Relaxed structures: LaLuCu2O5

A uniaxial stress strained LaLuCu2O5 along [010]. Positive strain is tensile. Indices refer to the conventional cell of the ordered crystal (Cm). The atoms and the rest of the lattice relaxed, so that the only stress is the imposed one.

LaLuCu2O5 (Cm), +1.2% uniaxial strain along [010], relaxed in r2SCAN (VASP):
{"group": "Cm", "cell": {"a": 12.66, "b": 3.997, "c": 4.957, "beta": 111.64}, "sites": [["Cu", "2a", 0.101, 0, 0.8022], ["Cu", "2a", 0.4059, 0.5, 0.2158], ["La", "2a", 0.3784, 0, 0.6774], ["Lu", "2a", 0.1184, 0.5, 0.3193], ["O", "2a", 0.0996, 0.5, 0.8208], ["O", "2a", 0.1729, 0, 0.5356], ["O", "2a", 0.3032, 0.5, 0.4113], ["O", "2a", 0.4217, 0, 0.2227], ["O", "2a", 0.4988, 0.5, 0.9949]]}

LaLuCu2O5 (Cm), +1.2% uniaxial strain along [010], relaxed in PBEsol (GPAW):
{"group": "Cm", "cell": {"a": 12.642, "b": 3.985, "c": 4.925, "beta": 111.82}, "sites": [["Cu", "2a", 0.1003, 0, 0.7995], ["Cu", "2a", 0.407, 0.5, 0.2203], ["La", "2a", 0.379, 0, 0.6782], ["Lu", "2a", 0.119, 0.5, 0.3193], ["O", "2a", 0.0994, 0.5, 0.8247], ["O", "2a", 0.1733, 0, 0.533], ["O", "2a", 0.3024, 0.5, 0.4116], ["O", "2a", 0.4231, 0, 0.2239], ["O", "2a", 0.4965, 0.5, 0.9895]]}

LaLuCu2O5 (Cm), +2.4% uniaxial strain along [010], relaxed in r2SCAN (VASP):
{"group": "Cm", "cell": {"a": 12.628, "b": 4.044, "c": 4.922, "beta": 111.25}, "sites": [["Cu", "2a", 0.1007, 0, 0.8016], ["Cu", "2a", 0.4063, 0.5, 0.2169], ["La", "2a", 0.3784, 0, 0.6778], ["Lu", "2a", 0.1192, 0.5, 0.3243], ["O", "2a", 0.1, 0.5, 0.8192], ["O", "2a", 0.1726, 0, 0.5327], ["O", "2a", 0.3036, 0.5, 0.4139], ["O", "2a", 0.4222, 0, 0.2231], ["O", "2a", 0.4971, 0.5, 0.9905]]}

LaLuCu2O5 (Cm), +2.4% uniaxial strain along [010], relaxed in PBEsol (GPAW):
{"group": "Cm", "cell": {"a": 12.611, "b": 4.032, "c": 4.888, "beta": 111.35}, "sites": [["Cu", "2a", 0.0999, 0, 0.7987], ["Cu", "2a", 0.4077, 0.5, 0.2227], ["La", "2a", 0.3788, 0, 0.679], ["Lu", "2a", 0.1199, 0.5, 0.3232], ["O", "2a", 0.0999, 0.5, 0.8235], ["O", "2a", 0.1727, 0, 0.529], ["O", "2a", 0.3029, 0.5, 0.4147], ["O", "2a", 0.4239, 0, 0.2253], ["O", "2a", 0.4943, 0.5, 0.9838]]}

LaLuCu2O5 (Cm), +3.6% uniaxial strain along [010], relaxed in r2SCAN (VASP):
{"group": "Cm", "cell": {"a": 12.596, "b": 4.092, "c": 4.889, "beta": 110.79}, "sites": [["Cu", "2a", 0.1004, 0, 0.8007], ["Cu", "2a", 0.407, 0.5, 0.2193], ["La", "2a", 0.3782, 0, 0.6788], ["Lu", "2a", 0.1201, 0.5, 0.3272], ["O", "2a", 0.1006, 0.5, 0.8194], ["O", "2a", 0.1718, 0, 0.5284], ["O", "2a", 0.3041, 0.5, 0.417], ["O", "2a", 0.4232, 0, 0.2249], ["O", "2a", 0.4946, 0.5, 0.9842]]}

LaLuCu2O5 (Cm), +3.6% uniaxial strain along [010], relaxed in PBEsol (GPAW):
{"group": "Cm", "cell": {"a": 12.578, "b": 4.079, "c": 4.851, "beta": 110.78}, "sites": [["Cu", "2a", 0.0995, 0, 0.7982], ["Cu", "2a", 0.4088, 0.5, 0.2257], ["La", "2a", 0.3785, 0, 0.6802], ["Lu", "2a", 0.1209, 0.5, 0.327], ["O", "2a", 0.1005, 0.5, 0.8234], ["O", "2a", 0.1719, 0, 0.5243], ["O", "2a", 0.3035, 0.5, 0.4178], ["O", "2a", 0.4252, 0, 0.2276], ["O", "2a", 0.4911, 0.5, 0.9757]]}

LaLuCu2O5 (Cm), +3.6% uniaxial strain along [010], other dimensions held, relaxed in r2SCAN (VASP):
{"group": "Cm", "cell": {"a": 12.692, "b": 4.092, "c": 4.993, "beta": 112.06}, "sites": [["Cu", "2a", 0.1, 0, 0.8027], ["Cu", "2a", 0.4064, 0.5, 0.2144], ["La", "2a", 0.3795, 0, 0.6741], ["Lu", "2a", 0.1197, 0.5, 0.3268], ["O", "2a", 0.0986, 0.5, 0.8233], ["O", "2a", 0.1719, 0, 0.5372], ["O", "2a", 0.3045, 0.5, 0.4117], ["O", "2a", 0.4231, 0, 0.221], ["O", "2a", 0.4963, 0.5, 0.9887]]}

LaLuCu2O5 (Cm), +3.6% uniaxial strain along [010], other dimensions held, relaxed in PBEsol (GPAW):
{"group": "Cm", "cell": {"a": 12.676, "b": 4.079, "c": 4.963, "beta": 112.21}, "sites": [["Cu", "2a", 0.0991, 0, 0.8005], ["Cu", "2a", 0.408, 0.5, 0.2197], ["La", "2a", 0.38, 0, 0.6748], ["Lu", "2a", 0.1205, 0.5, 0.3251], ["O", "2a", 0.0984, 0.5, 0.83], ["O", "2a", 0.1719, 0, 0.5339], ["O", "2a", 0.3039, 0.5, 0.4118], ["O", "2a", 0.425, 0, 0.2231], ["O", "2a", 0.4932, 0.5, 0.9812]]}
